Relaxed structures: In6GaAs5Sb2

One point defect at a time was put into In6GaAs5Sb2: As vacancy (site 2 of 5); As-on-In antisite (site 5 of 6); In vacancy (site 6 of 6). The perfect cell has 42 atoms. Its lattice was held, and the atoms relaxed.

In6GaAs5Sb2 (Cm), relaxed in PBEsol:
{"group": "Cm", "cell": {"a": 7.534, "b": 4.35, "c": 25.07, "beta": 95.75}, "sites": [["As", "2a", 0.0703, 0.5, 0.711], ["As", "2a", 0.1435, 0, 0.4306], ["As", "2a", 0.2169, 0.5, 0.1507], ["As", "2a", 0.3569, 0.5, 0.5705], ["As", "2a", 0.4302, 0, 0.2906], ["Ga", "2a", 0.2458, 0, 0.7376], ["In", "2a", 0.035, 0.5, 0.6047], ["In", "2a", 0.1084, 0, 0.325], ["In", "2a", 0.1819, 0.5, 0.0458], ["In", "2a", 0.3216, 0.5, 0.4648], ["In", "2a", 0.3951, 0, 0.1851], ["In", "2a", 0.4628, 0.5, 0.8887], ["Sb", "2a", 0.0002, 0, 0.0007], ["Sb", "2a", 0.2813, 0, 0.844]]}

A neutral As vacancy (site 2 of 5) in In6GaAs5Sb2 (Cm), 42-atom cell, relaxed in PBEsol:
41
Lattice="-6.5248 -3.7671 0 6.5248 -3.7671 0 2.1749 1.2557 24.9439" pbc="T T T"
In -2.175 -3.754 2.703
In 2.167 -3.772 2.704
In 0.011 -0.007 2.703
Sb 4.352 -2.51 3.837
Sb 2.174 -6.277 3.868
Sb 0.001 -2.513 3.868
Ga 4.352 -2.51 6.534
Ga 2.173 -6.277 6.553
Ga 0 -2.514 6.553
As 4.349 -5.021 7.245
As 2.176 -1.257 7.245
As -0.002 -5.024 7.265
In 4.348 -5.021 9.922
In 2.175 -1.258 9.922
In -0.004 -5.025 9.956
As -2.189 -3.759 10.821
As 2.183 -3.762 10.821
As -0.001 -0.016 10.821
In -2.183 -3.768 13.493
In 2.173 -3.768 13.493
In -0.004 -0.007 13.493
As 2.139 -6.263 14.392
As -0.005 -2.55 14.392
As 4.375 -2.497 14.388
In 1.981 -6.172 17.08
In -0.005 -2.733 17.08
In 4.544 -2.399 17.076
As 4.346 -5.022 17.681
As 2.173 -1.26 17.681
In 0.006 -5.019 19.615
In 4.353 -5.019 20.303
In 2.18 -1.254 20.303
As -2.073 -3.82 21.01
As 2.083 -3.82 21.015
As 6.53 -3.652 21.01
In -2.106 -3.804 23.639
In 2.112 -3.803 23.645
In 6.527 -3.689 23.639
Sb -4.301 -2.538 24.826
Sb 0.002 -2.456 24.826
Sb 4.308 -2.535 24.828

A neutral As-on-In antisite (site 5 of 6) in In6GaAs5Sb2 (Cm), 42-atom cell, relaxed in PBEsol:
42
Lattice="-6.5248 -3.7671 0 6.5248 -3.7671 0 2.1749 1.2557 24.9439" pbc="T T T"
In -2.184 -3.76 2.787
In 2.188 -3.76 2.787
In 0.002 -0.011 2.787
Sb 2.164 -6.27 3.909
Sb 0.002 -2.525 3.909
Sb 4.364 -2.503 3.909
Ga -4.34 -2.514 6.566
Ga 0.003 -2.502 6.566
Ga 4.346 -2.514 6.566
As -2.173 -1.255 7.212
As 2.177 -1.255 7.212
As 0.003 -5.021 7.258
As 0.001 -5.022 9.87
In -2.176 -1.256 9.855
In 2.174 -1.257 9.855
As -2.164 -3.773 10.684
As 2.163 -3.774 10.685
As 6.525 -3.755 10.684
In -2.163 -3.775 13.331
In 2.16 -3.776 13.333
In 6.524 -3.753 13.331
As -4.342 -2.518 14.187
As -0.002 -2.501 14.187
As 4.339 -2.517 14.185
In -4.352 -2.513 16.827
In -0.002 -2.512 16.827
In 4.347 -2.513 16.825
As -0.003 -5.025 17.688
As -2.177 -1.257 17.689
As 2.173 -1.257 17.689
In 0.002 -5.021 20.325
In 4.349 -5.021 20.325
In 2.176 -1.257 20.325
As -2.175 -3.767 21.181
As 2.176 -3.766 21.19
As 0 0 21.181
In -2.175 -3.768 23.8
In 2.174 -3.768 23.812
In -0.001 0 23.8
Sb -0.005 -2.509 24.936
Sb 4.352 -2.51 24.936
Sb 2.175 1.251 24.936

A neutral As-on-In antisite (site 5 of 6) in In6GaAs5Sb2 (Cm), 42-atom cell, relaxed in r2SCAN:
42
Lattice="-6.5534 -3.7836 0 6.5534 -3.7836 0 2.1845 1.2612 25.0377" pbc="T T T"
In -2.192 -3.779 2.798
In 2.193 -3.779 2.798
In 0 -0.009 2.798
Sb 2.175 -6.3 3.913
Sb 0 -2.533 3.913
Sb 4.379 -2.517 3.913
Ga -4.36 -2.526 6.575
Ga 0.001 -2.512 6.575
Ga 4.362 -2.527 6.575
As -2.184 -1.261 7.241
As 2.185 -1.261 7.241
As 0.001 -5.044 7.289
As 0.001 -5.044 9.911
In -2.185 -1.261 9.891
In 2.184 -1.262 9.891
As -2.188 -3.781 10.731
As 2.188 -3.781 10.732
As 0.001 -0.004 10.731
In -2.175 -3.789 13.382
In 2.174 -3.789 13.383
In 6.554 -3.772 13.382
As -4.363 -2.527 14.243
As -0.001 -2.515 14.243
As 4.363 -2.526 14.242
In -4.37 -2.523 16.892
In -0.001 -2.523 16.892
In 4.369 -2.523 16.891
As -0.001 -5.046 17.757
As -2.185 -1.261 17.756
As 2.184 -1.262 17.756
In 0.001 -5.044 20.404
In 4.368 -5.044 20.402
In 2.185 -1.262 20.402
As -2.185 -3.783 21.267
As 2.186 -3.783 21.272
As 0 0 21.267
In -2.186 -3.784 23.9
In 2.184 -3.784 23.907
In -0.001 -0.001 23.9
Sb -0.004 -2.522 25.024
Sb 4.371 -2.521 25.024
Sb 2.183 1.258 25.024

A neutral In vacancy (site 6 of 6) in In6GaAs5Sb2 (Cm), 42-atom cell, relaxed in PBEsol:
41
Lattice="-6.5248 -3.7671 0 6.5248 -3.7671 0 2.1749 1.2557 24.9439" pbc="T T T"
Sb -2.172 -3.767 0.066
Sb 2.176 -3.765 0.066
Sb 0 0 0.588
In -2.173 -3.766 2.923
In 2.176 -3.766 2.923
Sb -4.782 -2.761 3.697
Sb 4.792 -2.763 3.692
Sb 0.003 -2.002 3.692
Ga -4.382 -2.53 6.363
Ga -0.001 -2.478 6.354
Ga 4.378 -2.529 6.354
As -0.002 -4.999 7.09
As -2.197 -1.268 7.089
As 2.195 -1.269 7.09
In -0.002 -5.007 9.757
In -2.19 -1.264 9.756
In 2.187 -1.265 9.757
As 0 0 10.618
As -2.177 -3.767 10.659
As 2.174 -3.769 10.659
In -2.179 -3.767 13.314
In 2.174 -3.77 13.314
In 0 0 13.285
As -4.356 -2.515 14.198
As -0.001 -2.507 14.186
As 4.353 -2.514 14.186
In -0.001 -2.508 16.845
In 4.352 -2.514 16.845
In -4.354 -2.514 16.862
As -0.007 -5.018 17.738
As -2.172 -1.254 17.737
As 2.176 -1.264 17.738
In -0.002 -5.02 20.4
In -2.172 -1.254 20.4
In 2.177 -1.259 20.4
As -2.187 -3.759 21.292
As 2.176 -3.782 21.292
As 0.014 0.008 21.29
In 2.178 -3.94 23.941
In -2.323 -3.678 23.941
In 0.15 0.087 23.94

A neutral In vacancy (site 6 of 6) in In6GaAs5Sb2 (Cm), 42-atom cell, relaxed in r2SCAN:
41
Lattice="-6.5534 -3.7836 0 6.5534 -3.7836 0 2.1845 1.2612 25.0377" pbc="T T T"
Sb -2.183 -3.784 0.046
Sb 2.185 -3.783 0.046
Sb 0 0 0.44
In -2.182 -3.783 2.923
In 2.186 -3.782 2.923
Sb -4.763 -2.75 3.773
Sb 4.775 -2.753 3.768
Sb 0.003 -2.055 3.768
Ga -4.396 -2.538 6.434
Ga 0 -2.494 6.426
Ga 4.394 -2.537 6.426
As -0.001 -5.023 7.162
As -2.203 -1.272 7.16
As 2.203 -1.272 7.162
In -0.001 -5.031 9.828
In -2.197 -1.269 9.828
In 2.196 -1.269 9.828
As -2.186 -3.784 10.721
As 2.184 -3.785 10.721
As 0 0 10.686
In -2.187 -3.784 13.376
In 2.183 -3.786 13.376
In -0.001 0 13.351
As -4.374 -2.525 14.25
As -0.001 -2.519 14.244
As 4.371 -2.525 14.244
In -4.373 -2.525 16.912
In -0.001 -2.52 16.902
In 4.37 -2.525 16.902
As -0.004 -5.042 17.784
As -2.184 -1.261 17.784
As 2.185 -1.267 17.784
In 0.001 -5.044 20.445
In -2.185 -1.262 20.445
In 2.185 -1.261 20.445
As -2.19 -3.78 21.329
As 2.185 -3.79 21.329
As 0.006 0.004 21.327
In 2.186 -3.928 23.977
In -2.309 -3.71 23.977
In 0.125 0.072 23.976
